Relaxed structures: BaNiS2

Films of BaNiS2 were cut with (001) or (100) faces. Each has the bulk's composition, and bare surfaces. The in-plane lattice was held at the bulk's, and all atoms relaxed.

BaNiS2 (P4/nmm), relaxed in LDA (SIESTA):
{"group": "P4/nmm", "origin": 2, "cell": {"a": 4.312, "c": 8.696}, "sites": [["Ba", "2c", 0.25, 0.25, 0.2017], ["Ni", "2c", 0.25, 0.25, 0.5881], ["S", "2b", 0.25, 0.75, 0.5], ["S", "2c", 0.25, 0.25, 0.8468]]}

The (001) surface of BaNiS2 (P4/nmm), 8.8 Å film, relaxed in PBEsol (GPAW):
8
Lattice="4.35 0 0 0 4.35 0 0 0 19.0487" pbc="T T F"
S 2.175 0 6.49
Ba 0 2.175 6.954
Ni 2.175 0 8.758
S 0 0 9.524
S 2.175 2.175 9.524
Ni 0 2.175 10.29
Ba 2.175 0 12.094
S 0 2.175 12.559

The (001) surface of BaNiS2 (P4/nmm), 8.8 Å film, relaxed in LDA (SIESTA):
8
Lattice="4.312 0 0 0 4.312 0 0 0 19.0487" pbc="T T F"
S 2.156 0 6.501
Ba 0 2.156 6.996
Ni 2.156 0 8.755
S 0 0 9.524
S 2.156 2.156 9.524
Ni 0 2.156 10.294
Ba 2.156 0 12.053
S 0 2.156 12.548

The (100) surface of BaNiS2 (P4/nmm), 10.8 Å film, relaxed in PBEsol (GPAW):
20
Lattice="4.35 0 0 0 8.7898 0 0 0 21.6772" pbc="T T F"
S 2.175 1.369 6.401
S 0 4.377 6.579
Ba 2.175 7.041 6.607
Ni 2.175 3.522 6.72
Ba 0 1.767 8.604
S 0 7.445 8.613
S 2.175 4.478 8.714
Ni 0 5.156 8.708
S 2.175 1.365 10.839
Ni 2.175 3.622 10.839
S 0 4.378 10.839
Ba 2.175 7.06 10.839
S 2.175 4.478 12.963
Ni 0 5.156 12.97
Ba 0 1.767 13.073
S 0 7.445 13.065
Ni 2.175 3.522 14.957
S 0 4.377 15.098
Ba 2.175 7.041 15.07
S 2.175 1.369 15.276

The (100) surface of BaNiS2 (P4/nmm), 10.8 Å film, relaxed in LDA (SIESTA):
20
Lattice="4.312 0 0 0 8.6947 0 0 0 21.6772" pbc="T T F"
S 2.156 1.342 6.453
S 0 4.349 6.584
Ba 2.156 6.948 6.647
Ni 2.156 3.493 6.742
Ba 0 1.763 8.631
S 0 7.381 8.638
S 2.156 4.419 8.734
Ni 0 5.111 8.717
S 2.156 1.325 10.839
Ni 2.156 3.566 10.839
S 0 4.331 10.839
Ba 2.156 6.959 10.839
S 2.156 4.419 12.943
Ba 0 1.763 13.047
Ni 0 5.111 12.96
S 0 7.381 13.039
Ni 2.156 3.493 14.935
Ba 2.156 6.948 15.03
S 0 4.349 15.093
S 2.156 1.342 15.224
